Relaxed structures: Ge3Si3N8

In Ge3Si3N8, one Ge atom in 6 (site 1 of 2) was replaced by B, Al or Ga. All runs used one cell of 28 atoms, in which the atoms and the lattice relaxed.

B substituting for Ge (site 1 of 2) in Ge3Si3N8 (C2), 1 in 6, spin-polarized, relaxed in PBE (VASP):
28
Lattice="4.6322 0 -4.6397 0 -6.5631 0 -4.6974 0 -4.7054" pbc="T T T"
N -0.898 -0.107 -8.204
N -1.158 -3.062 -7.92
Si 0.553 -3.212 -7.551
Si -0.519 -0.055 -6.492
N 1.209 -6.518 -6.246
N 3.103 -1.797 -5.975
N -1.391 -5.229 -5.86
N 0.801 -3.449 -5.834
N 3.513 -4.653 -5.556
N -1.121 -1.436 -5.595
Ge 1.699 -5.003 -5.302
Ge -2.932 -1.588 -5.196
Si -0.033 -2.447 -4.673
Ge 2.867 -1.588 -4.149
Ge -1.764 -5.003 -4.043
N -3.578 -4.653 -3.789
N 1.056 -1.436 -3.75
N 1.325 -5.229 -3.486
N -0.866 -3.449 -3.511
N -3.168 -1.797 -3.37
N -1.274 -6.518 -3.099
Si 0.454 -0.055 -2.853
B -2.349 -0.865 -2.353
Ge 2.316 -4.155 -2.32
Si -0.619 -3.212 -1.794
N 1.093 -3.062 -1.425
N 0.833 -0.107 -1.141
Si 0 -5.639 0

Al substituting for Ge (site 1 of 2) in Ge3Si3N8 (C2), 1 in 6, relaxed in PBE (VASP):
28
Lattice="4.6936 0 -4.6626 0 -6.696 0 -4.7808 0 -4.7493" pbc="T T T"
N -0.922 -0.125 -8.226
N -1.21 -3.166 -7.928
Si 0.503 -3.344 -7.639
Si -0.613 -0.003 -6.482
N 1.072 -6.512 -6.172
N -1.49 -5.305 -5.903
N 0.784 -3.473 -5.89
N 3.278 -1.955 -5.857
N 3.561 -4.799 -5.578
N -1.181 -1.447 -5.622
Ge 1.696 -5.018 -5.314
Ge -3.041 -1.662 -5.326
Si -0.044 -2.455 -4.706
Ge -1.783 -5.018 -4.098
Ge 2.954 -1.662 -4.086
N -3.648 -4.799 -3.834
N 1.094 -1.447 -3.79
N -3.365 -1.955 -3.555
N 1.403 -5.305 -3.509
N -0.871 -3.473 -3.522
N -1.159 -6.512 -3.24
Si 0.526 -0.003 -2.93
Al -2.39 -0.911 -2.375
Ge 2.347 -4.253 -2.331
Si -0.59 -3.344 -1.773
N 1.123 -3.166 -1.484
N 0.835 -0.125 -1.186
Si 0 -5.813 0

Ga substituting for Ge (site 1 of 2) in Ge3Si3N8 (C2), 1 in 6, relaxed in PBE (VASP):
28
Lattice="4.7011 0 -4.6653 0 -6.7277 0 -4.7885 0 -4.7522" pbc="T T T"
N -0.92 -0.132 -8.225
N -1.213 -3.186 -7.924
Si 0.498 -3.374 -7.642
Si -0.631 -6.724 -6.478
N 1.045 -6.511 -6.153
N -1.504 -5.327 -5.907
N 0.786 -3.482 -5.892
N 3.305 -1.991 -5.833
N 3.569 -4.831 -5.583
N -1.188 -1.449 -5.62
Ge 1.7 -5.025 -5.313
Ge -3.053 -1.677 -5.345
Si -0.044 -2.46 -4.709
Ge -1.788 -5.025 -4.104
Ge 2.965 -1.677 -4.073
N -3.657 -4.831 -3.834
N 1.1 -1.449 -3.797
N -3.393 -1.991 -3.584
N 1.416 -5.327 -3.511
N -0.873 -3.482 -3.525
N -1.132 -6.511 -3.265
Si 0.544 -6.724 -2.94
Ga -2.394 -0.913 -2.376
Ge 2.351 -4.274 -2.333
Si -0.586 -3.374 -1.775
N 1.126 -3.186 -1.494
N 0.832 -0.132 -1.192
Si 0 -5.851 0
